CdHgCa2S4 (P3m1)

CdHgCa2S4 was modelled from CdHgZn2S4 (P3m1; itself made from ZnS by substitution) by replacing Zn by Ca.

How was it computed?
We optimised the atoms and lattice with plane-wave PBE in our DFT code, keeping the symmetry. We then ran the hybrid HSE06@PBE (GPAW) on the result. For comparison we relaxed it with the machine-learned potential MACE-MPA-0 and r2SCAN (our DFT code).

Computing times, on virtual CPUs of a shared Intel Xeon (Granite Rapids) server
Method | k-points | One run
PBE (our DFT code) | 7×7×2 | 16 s on 1 CPU
r2SCAN (our DFT code) | 7×7×2 | 22 s on 1 CPU
HSE06@PBE (GPAW) | 4×4×1 | not given
MACE-MPA-0 | n/a | under 1 s on 1 CPU
One run is the wall time to compute the 8-atom cell from scratch, at fixed geometry with those k-points, plus any analysis of its bands, orbitals and charges, which differs between methods.

Spin-orbit coupling is left out of the properties listed below, though the crystal holds Hg. The formation energy's elemental references include the S8 molecule.

Where are the atoms?
The crystal is trigonal (P3m1). Its primitive cell in extended XYZ format, in Å:
8
Lattice="4.352 0 0 -2.176 3.7689 0 0 0 14.0774" pbc="T T T"
S 2.176 1.256 13.291
S 0 2.513 6.239
S 0 0 9.637
S 0 0 2.558
Ca 2.176 1.256 10.542
Ca 0 2.513 3.482
Cd 0 0 14.071
Hg 0 0 7.047

Ca has 4 S at 2.67 to 2.76 Å; Cd has 4 S at 2.56 to 2.63 Å; Hg has 4 S at 2.59 to 2.64 Å.

What does the calculation predict?
Band gap (eV): PBE gives 0.88, HSE06@PBE gives 1.71, r2SCAN gives 1.21
Formation energy (eV/atom): PBE gives −1.136, MACE-MPA-0 gives −1.128, r2SCAN gives −1.316
Volume per atom (Å³): PBE gives 28.86, MACE-MPA-0 gives 29.23, r2SCAN gives 28.31
Bulk modulus (GPa): PBE gives 43, MACE-MPA-0 gives 40, r2SCAN gives 48
Harmonic-mean electron mass (m_e): PBE gives 0.153, r2SCAN gives 0.176
Harmonic-mean hole mass (m_e): PBE gives 0.37, r2SCAN gives 0.40

In PBE the gap is direct; the valence edge is mainly S p and Hg d; the conduction edge is mainly Hg s and S s.

What is known of its stability?
At 0 K, PBE finds a vibration that is very soft or unstable.